Crystal record: Y2VPO8 (I-4m2)

This crystal was built from YVO4 (I41/amd) by replacing 50% of the V by P in an ordered pattern.

Method
We optimised the atoms and lattice with plane-wave PBEsol in VASP, keeping the symmetry. We then ran the hybrid HSE06 (VASP) on the result. For comparison we relaxed it with LDA+U (GPAW; U = 3.25 eV on V 3d).

Computing times, on virtual CPUs of a shared Intel Xeon server
Method | k-points | One run
PBEsol (VASP) | 6×6×6 | not given
LDA+U (GPAW) | 6×6×6 | 2.5 min on 4 CPUs
r2SCAN (VASP) | 6×6×6 | not given
HSE06 (VASP) | 3×3×3 | not given
One run is the wall time to compute the 12-atom cell from scratch, at fixed geometry with those k-points, plus any analysis of its bands, orbitals and charges, which differs between methods.

The formation energy's elemental references include orthorhombic P.

Properties
Property | Method and value
Band gap (eV) | PBEsol gives 3.03, HSE06 gives 4.68, LDA+U gives 3.38
Formation energy (eV/atom) | PBEsol gives −3.139
Volume per atom (Å³) | PBEsol gives 12.54, LDA+U gives 12.13
Mean static permittivity | PBEsol gives 10.4
Bulk modulus (GPa) | PBEsol gives 141
Harmonic-mean electron mass (m_e) | PBEsol gives 1.757

In PBEsol the gap is direct; the valence edge is mainly O p; the conduction edge is mainly V d.

Stability
At 0 K, PBEsol finds no imaginary vibration at the zone centre. Its PBEsol energy of mixing from YVO4 and YPO4 in the I41/amd structure is +6 meV/atom.

Structure
The crystal is tetragonal (I-4m2). Its primitive cell in extended XYZ format, in Å:
12
Lattice="-3.5045 3.5045 3.0632 3.5045 -3.5045 3.0632 3.5045 3.5045 -3.0632" pbc="T T T"
O 4.803 0 0.429
O 0 1.216 2.094
O 3.504 2.288 -0.969
O 2.205 0 0.429
O 3.504 1.299 2.634
O 1.216 0 4.032
O 2.288 3.504 0.969
O 3.504 -1.299 2.634
P 0 0 3.063
V 3.504 0 1.532
Y 0 0 0
Y 0 3.504 1.532